Relaxed structures: ZrNb5

A uniaxial stress strained ZrNb5 along [010]. Positive strain is tensile. Indices refer to the conventional cell of the ordered crystal (P2/m). On the cubic axes of the simpler crystal in which Zr and Nb aren't told apart, [010] is of the type <110>. The atoms and the rest of the lattice relaxed, so that the only stress is the imposed one.

ZrNb5 (P2/m), -0.75% uniaxial strain along [010], relaxed in PBE (VASP):
{"group": "P2/m", "cell": {"a": 2.943, "b": 4.633, "c": 8.262, "beta": 90.34}, "sites": [["Nb", "1e", 0.5, 0.5, 0], ["Nb", "2m", 0.1619, 0, 0.1601], ["Nb", "2n", 0.1274, 0.5, 0.6763], ["Zr", "1g", 0.5, 0, 0.5]]}

ZrNb5 (P2/m), +0.75% uniaxial strain along [010], relaxed in PBE (VASP):
{"group": "P2/m", "cell": {"a": 2.931, "b": 4.703, "c": 8.186, "beta": 90.69}, "sites": [["Nb", "1e", 0.5, 0.5, 0], ["Nb", "2m", 0.1602, 0, 0.1595], ["Nb", "2n", 0.1289, 0.5, 0.6756], ["Zr", "1g", 0.5, 0, 0.5]]}

ZrNb5 (P2/m), +1.5% uniaxial strain along [010], relaxed in PBE (VASP):
{"group": "P2/m", "cell": {"a": 2.927, "b": 4.738, "c": 8.144, "beta": 90.87}, "sites": [["Nb", "1e", 0.5, 0.5, 0], ["Nb", "2m", 0.1595, 0, 0.1592], ["Nb", "2n", 0.1299, 0.5, 0.6753], ["Zr", "1g", 0.5, 0, 0.5]]}

ZrNb5 (P2/m), +1.5% uniaxial strain along [010], other dimensions held, relaxed in PBE (VASP):
{"group": "P2/m", "cell": {"a": 2.936, "b": 4.738, "c": 8.225, "beta": 90.5}, "sites": [["Nb", "1e", 0.5, 0.5, 0], ["Nb", "2m", 0.1598, 0, 0.1592], ["Nb", "2n", 0.128, 0.5, 0.6761], ["Zr", "1g", 0.5, 0, 0.5]]}
